Ba3SrMg4 (Im-3m)

This crystal was built from BaMg (Pmma) by replacing 25% of the Ba by Sr in an ordered pattern.

Structure relaxed by PBEsol in a DFT program. Relaxed separately: the hybrid HSE06, the machine-learned potential PET-OMAD-S and r2SCAN.

Computing times, on virtual CPUs of a shared AMD EPYC server
Method | k-points | One run
PBEsol | 6×6×6 | 17 s on 1 CPU
r2SCAN | 6×6×6 | 27 s on 1 CPU
HSE06 | 5×5×5 | 32 s on 6 CPUs
HSEsol | 5×5×5 | 36 s on 6 CPUs
PET-OMAD-S | n/a | under 1 s on 1 CPU
One run is the wall time to compute the 8-atom cell from scratch, at fixed geometry with those k-points, plus any analysis of its bands, orbitals and charges, which differs between methods.

HSE06 tends to make a metal's bands too wide and its moments too large, so a GGA is often nearer to measurement. The density of states is a broadened average over interpolated bands, and can be 20% or more from the value at the Fermi level itself.

{"space_group": "Im-3m (No. 229)", "abc_angstrom": [8.486, 8.486, 8.486], "angles": [90, 90, 90], "sites": [["Mg", "8c", 0.25, 0.25, 0.25], ["Sr", "2a", 0, 0, 0], ["Ba", "6b", 0, 0, 0.5]]}

Formation energy (eV/atom): PBEsol gives −0.064, HSE06 gives −0.057, PET-OMAD-S gives −0.041, r2SCAN gives −0.044
Volume per atom (Å³): PBEsol gives 38.20, HSE06 gives 41.04, PET-OMAD-S gives 38.16, r2SCAN gives 40.66
Bulk modulus (GPa): PBEsol gives 19, HSE06 gives 17, PET-OMAD-S gives 17, r2SCAN gives 17
Density of states within 0.4 eV of E_F (states/eV per atom): PBEsol gives 0.95, HSE06 gives 0.84, r2SCAN gives 0.92
Shear modulus (GPa): PBEsol gives 11, HSE06 gives 12, PET-OMAD-S gives 10, r2SCAN gives 11
Debye temperature from elasticity (K): PBEsol gives 181, HSE06 gives 193, PET-OMAD-S gives 171, r2SCAN gives 180

It has no band gap in PBEsol, and the states at the Fermi level are mainly Ba d and Mg p. It has none in HSE06 or HSEsol either.

At 0 K, PBEsol finds no imaginary vibration at the zone centre.